Relaxed structures: WRuSi

In WRuSi, every W atom was replaced by V or Mo. Each began in the structure of WRuSi, and the atoms and the lattice relaxed within its symmetry.

WRuSi (P-62m), relaxed in PBEsol:
{"group": "P-62m", "cell": {"a": 6.12, "c": 3.834}, "sites": [["Ru", "3f", 0, 0.7475, 0], ["Si", "1b", 0, 0, 0.5], ["Si", "2c", "1/3", "2/3", 0], ["W", "3g", 0, 0.4232, 0.5]]}

MoRuSi (P-62m), relaxed in PBEsol:
{"group": "P-62m", "cell": {"a": 6.136, "c": 3.813}, "sites": [["Mo", "3g", 0, 0.4235, 0.5], ["Ru", "3f", 0, 0.7491, 0], ["Si", "1b", 0, 0, 0.5], ["Si", "2c", "1/3", "2/3", 0]]}

VRuSi (P31m), held on the lattice of WRuSi, spin-polarized, relaxed in PBEsol:
{"group": "P31m", "cell": {"a": 6.12, "c": 3.834}, "sites": [["Ru", "3c", 0, 0.7483, 0.0008], ["Si", "1a", 0, 0, 0.5007], ["Si", "2b", "1/3", "2/3", 0.9992], ["V", "3c", 0, 0.4339, 0.4995]]}
